Relaxed structures: GaAl2PAs2

In GaAl2PAs2, every Al atom was replaced by In or Sb. Each began in the structure of GaAl2PAs2, and the atoms and the lattice relaxed within its symmetry.

GaSb2PAs2 (I-4m2), held on the lattice of GaAl2PAs2, relaxed in PBE (VASP):
{"group": "I-4m2", "cell": {"a": 4.006, "c": 16.944}, "sites": [["As", "4f", 0, 0.5, 0.5685], ["Ga", "2a", 0, 0, 0], ["P", "2c", 0, 0.5, 0.25], ["Sb", "4e", 0, 0, 0.3343]]}
